Relaxed structures: NaInO2

The amount of Pb in NaInO2 was varied, by putting it in place of one Na atom in cells of 28 and 16 atoms. In each cell the atoms and the lattice relaxed.

NaInO2 (R-3m), relaxed in PBE+D3(BJ) (VASP):
{"group": "R-3m", "cell": {"a": 3.259, "c": 16.35}, "sites": [["In", "3a", 0, 0, 0], ["Na", "3b", 0, 0, 0.5], ["O", "6c", 0, 0, 0.2609]]}

Pb substituting for Na in NaInO2 (R-3m), 14.3% Pb, relaxed in PBEsol (Quantum ESPRESSO):
{"group": "R-3", "cell": {"a": 8.686, "c": 16.749}, "sites": [["In", "3a", 0, 0, 0], ["In", "18f", 0.0511, 0.2409, 0.6689], ["Na", "18f", 0.0424, 0.2309, 0.1667], ["O", "6c", 0, 0, 0.2639], ["O", "18f", 0.0445, 0.2376, 0.9297], ["O", "18f", 0.0495, 0.2407, 0.4028], ["Pb", "3b", 0, 0, 0.5]]}

Pb substituting for Na in NaInO2 (R-3m), 14.3% Pb, relaxed in PBE+D3(BJ) (VASP):
{"group": "R-3", "cell": {"a": 8.741, "c": 16.73}, "sites": [["In", "3b", 0, 0, 0.5], ["In", "18f", 0.0514, 0.8103, 0.1691], ["Na", "18f", 0.0425, 0.8121, 0.6667], ["O", "6c", 0, 0, 0.2375], ["O", "18f", 0.0441, 0.8067, 0.4282], ["O", "18f", 0.0496, 0.8084, 0.9039], ["Pb", "3a", 0, 0, 0]]}

Pb substituting for Na in NaInO2 (R-3m), 25% Pb, relaxed in PBEsol (Quantum ESPRESSO):
{"group": "R-3m", "cell": {"a": 6.62, "c": 17.007}, "sites": [["In", "3a", 0, 0, 0], ["In", "9e", 0, 0.5, 0], ["Na", "9d", 0, 0.5, 0.5], ["O", "6c", 0, 0, 0.2655], ["O", "18h", 0.0038, 0.5019, 0.7357], ["Pb", "3b", 0, 0, 0.5]]}

Pb substituting for Na in NaInO2 (R-3m), 25% Pb, relaxed in PBE+D3(BJ) (VASP):
{"group": "R-3m", "cell": {"a": 6.666, "c": 16.983}, "sites": [["In", "3a", 0, 0, 0], ["In", "9e", 0, 0.5, 0], ["Na", "9d", 0, 0.5, 0.5], ["O", "6c", 0, 0, 0.264], ["O", "18h", 0.0044, 0.5022, 0.7371], ["Pb", "3b", 0, 0, 0.5]]}
